Relaxed structures: GeSi2N4

One point defect at a time was put into GeSi2N4: N vacancy (site 1 of 4); N vacancy (site 3 of 4); Si vacancy (site 1 of 2). The perfect cell has 28 atoms. Its lattice was held, and the atoms relaxed.

A neutral N vacancy (site 3 of 4) in GeSi2N4 (P21/m), 28-atom cell, relaxed in PBEsol (VASP):
27
Lattice="0 -5.9297 0 7.7723 0 -0.0329 3.8577 2.9649 6.7122" pbc="T T T"
N 5.293 -5.195 0.259
N 5.293 -2.217 0.259
Si 5.283 -3.706 1.19
Si 5.295 -0.741 1.201
Ge 2.248 -0.741 1.328
Ge 2.221 -3.706 1.572
N 1.312 -2.2 2.037
N 1.312 0.718 2.037
N 6.696 -3.706 2.216
N 3.914 -0.741 2.233
N 6.701 -0.741 2.227
N 3.928 -3.706 2.26
Si 7.503 -2.223 2.705
Si 7.503 0.741 2.705
Si 4.143 -3.706 3.968
Si 4.115 -0.741 3.954
N 7.703 -2.229 4.443
N 7.703 0.746 4.443
N 4.927 -2.226 4.48
N 4.927 0.743 4.48
N 10.329 -3.706 4.644
N 10.334 -0.741 4.677
Ge 9.405 -2.224 5.138
Ge 9.405 0.742 5.138
Si 6.336 -2.208 5.517
Si 6.336 0.726 5.517
N 6.332 -0.741 6.454

A neutral Si vacancy (site 1 of 2) in GeSi2N4 (P21/m), 28-atom cell, spin-polarized, relaxed in PBEsol (VASP):
27
Lattice="0 -5.9297 0 7.7723 0 -0.0329 3.8577 2.9649 6.7122" pbc="T T T"
N 5.292 -5.188 0.282
N 5.312 -2.224 0.279
Si 5.252 -3.699 1.196
Si 5.252 -0.748 1.196
Ge 2.21 -3.713 1.511
Ge 2.21 -0.734 1.511
N 1.289 -2.224 1.995
N 1.266 0.741 2.084
N 6.676 -3.698 2.207
N 6.676 -0.749 2.207
N 3.895 -3.669 2.265
N 3.895 -0.779 2.265
Si 7.495 -2.224 2.669
Si 7.422 0.741 2.719
Si 4.155 -3.722 3.989
Si 4.155 -0.725 3.989
N 4.955 0.741 4.314
N 4.939 -2.224 4.419
N 7.732 -2.224 4.394
N 7.782 0.741 4.399
N 10.36 -3.698 4.715
N 10.36 -0.749 4.715
Ge 9.411 -2.224 5.161
Ge 9.431 0.741 5.176
Si 6.332 -2.224 5.44
N 6.362 -0.865 6.455
N 6.362 2.347 6.455
